Relaxed structures: CoMoSi4

In CoMoSi4, every Co atom was replaced by V or Nb. Each began in the structure of CoMoSi4, and the atoms and the lattice relaxed within its symmetry.

VMoSi4 (Cmmm), relaxed in PBEsol:
{"group": "Cmmm", "cell": {"a": 4.466, "b": 7.789, "c": 4.459}, "sites": [["Mo", "2c", 0, 0.5, 0.5], ["Si", "4i", 0, 0.3326, 0], ["Si", "4j", 0, 0.163, 0.5], ["V", "2a", 0, 0, 0]]}

NbMoSi4 (Cmmm), relaxed in PBEsol:
{"group": "Cmmm", "cell": {"a": 4.561, "b": 7.995, "c": 4.56}, "sites": [["Mo", "2c", 0, 0.5, 0.5], ["Nb", "2a", 0, 0, 0], ["Si", "4i", 0, 0.3336, 0], ["Si", "4j", 0, 0.1664, 0.5]]}

NbMoSi4 (Cmmm), held on the lattice of CoMoSi4, relaxed in PBEsol:
{"group": "Cmmm", "cell": {"a": 4.443, "b": 7.622, "c": 4.497}, "sites": [["Mo", "2c", 0, 0.5, 0.5], ["Nb", "2a", 0, 0, 0], ["Si", "4i", 0, 0.3333, 0], ["Si", "4j", 0, 0.1672, 0.5]]}
